CoNiAs (F-43m)

CoNiAs was built from CoNiAs (P-62m) by relaxing it anew from a structure of space group F-43m.

Structure relaxed by r2SCAN in the program VASP. Also run on that structure: the hybrid HSE06 (VASP) and RPA@r2SCAN (VASP). Relaxed separately: PBEsol (VASP).

Computing times, on virtual CPUs of a shared Intel Xeon server
Method | k-points | One run
r2SCAN (VASP) | 13×13×13 | not given
r2SCAN (GPAW) | 13×13×13 | 2 min on 2 CPUs
PBEsol (VASP) | 13×13×13 | not given
TPSS (VASP) | 13×13×13 | not given
OFR2 (VASP) | 13×13×13 | not given
HSE06 (VASP) | 12×12×12 | not given
RPA@r2SCAN (VASP) | n/a | not given
PBEsol+DMFT (w2dynamics) | 10×10×10 | not given
One run is the wall time to compute the 3-atom cell from scratch, at fixed geometry with those k-points, plus any analysis of its bands, orbitals and charges, which differs between methods. HSE06 (VASP) takes its exact exchange from every second k-point along each axis. The RPA's time for a cell covers about twenty starts of its program, on the primitive cell and several k-meshes, which count as one run. DMFT's k-points and times are for primitive cells, which can have fewer atoms, and one run covers its bands and all the iterations of its loop.

The properties listed below are for a state with no moment on Co or Ni. The RPA's numerical error is about 5 meV per atom in a crystal with a clear gap and 15 in one without, or at times three times that, so it doesn't resolve smaller differences. Its formation energies count from magnetic elements whose own energies can be 0.1 to 0.2 eV per atom off. The Fermi velocity is from interpolated bands, which at times puts it 10 to 20% too low. HSE06 tends to make a metal's bands too wide and its moments too large, so a GGA is often nearer to measurement. The density of states is a broadened average over interpolated bands, and can be 20% or more from the value at the Fermi level itself.

The crystal is cubic (F-43m). Its primitive cell in POSCAR format:
CoNiAs
1.0
0 2.6841 2.6841
2.6841 0 2.6841
2.6841 2.6841 0
Co Ni As
1 1 1
Direct
0 0 0
0.5 0.5 0.5
0.75 0.75 0.75

Property | r2SCAN | HSE06 | PBEsol | RPA@r2SCAN
Formation energy (eV/atom) | −0.138 | n/a | −0.217 | −0.112
Volume per atom (Å³) | 12.89 | n/a | 12.78 | n/a
Density of states at E_F (states/eV per atom) | 0.74 | 0.37 | 0.78 | n/a
Mean Fermi velocity (10⁵ m/s) | 3.1 | 6.2 | 3.2 | n/a

It has no band gap in r2SCAN, and the states at the Fermi level are mainly Co d and Ni d. It has none in HSE06 either. In GPAW, r2SCAN gives a formation energy of −0.098 eV/atom. Dynamical mean-field theory (PBEsol+DMFT in w2dynamics; U = 7.3 eV and J = 0.88 eV on Co d; U = 8.5 eV and J = 0.93 eV on Ni d; a static U of 2 eV on As p) describes the paramagnet at 600 K. Such results depend on U and J, and some true Mott insulators stay metals. The paramagnet is a Fermi liquid. It has a mass enhancement of 1.4 and no large unscreened d moment.

At 0 K, the machine-learned potential MACE-MPA-0 finds no imaginary vibration in a supercell of 24 atoms. In r2SCAN another structure, of space group P4/nmm, lies 45 meV/atom lower. In RPA@r2SCAN (VASP), at the r2SCAN geometry, another structure, of space group P-62m, lies 28 meV/atom lower.